Monoclinic InGaAlSbAs2 from first principles

This crystal was modelled from InGaAlAs3 (Pm; itself made from InAs by substitution) by replacing 33.3% of the As by Sb in an ordered pattern.

The geometry is from r2SCAN (VASP, 450 eV cutoff) under symmetry constraints. Values from PBEsol (VASP) and the machine-learned potential PET-OMat-S+D3(BJ) follow a separate relaxation.

Computing times, on virtual CPUs of a shared server
Method | k-points | One run
r2SCAN (VASP) | 4×6×3 | 2.8 min on 4 CPUs
PBEsol (VASP) | 4×6×3 | 4.2 min on 1 CPU
PET-OMat-S+D3(BJ) | n/a | under 1 s on 1 CPU
One run is the wall time to compute the 12-atom cell from scratch, at fixed geometry with those k-points, plus any analysis of its bands, orbitals and charges, which differs between methods.

The crystal is monoclinic (Pm). Its primitive cell in extended XYZ format, in Å:
12
Lattice="-7.3217 0 -0.0155 0 4.2362 0 -0.0219 0 -10.3369" pbc="T T T"
Al -4.859 0 -0.84
Al -0.153 0 -7.867
Ga -1.246 2.118 -0.783
Ga -2.502 0 -4.346
As -0.02 0 -0.026
As -3.668 2.118 -0.11
As -4.752 0 -3.328
As -2.394 0 -6.845
Sb -6.22 2.118 -6.997
Sb -1.304 2.118 -3.4
In -5.993 2.118 -4.23
In -3.596 2.118 -7.823

At 0 K, PET-OMat-S+D3(BJ) finds no imaginary vibration in a supercell of 24 atoms. Its r2SCAN energy of mixing from InGaAlAs3 and InGaAlSb3 in the Pm structure is +33 meV/atom.

Property | Method and value
Band gap (eV) | r2SCAN gives 0.32, PBEsol gives 0.03
Formation energy (eV/atom) | r2SCAN gives −0.359, PBEsol gives −0.200, PET-OMat-S+D3(BJ) gives −0.172
Volume per atom (Å³) | r2SCAN gives 26.72, PBEsol gives 26.55, PET-OMat-S+D3(BJ) gives 26.67
Bulk modulus (GPa) | PET-OMat-S+D3(BJ) gives 57
Harmonic-mean electron mass (m_e) | r2SCAN gives 0.052
Harmonic-mean hole mass (m_e) | r2SCAN gives 0.13

In r2SCAN the gap is direct; the valence edge is mainly Sb p and As p; the conduction edge is mainly As s and Ga s.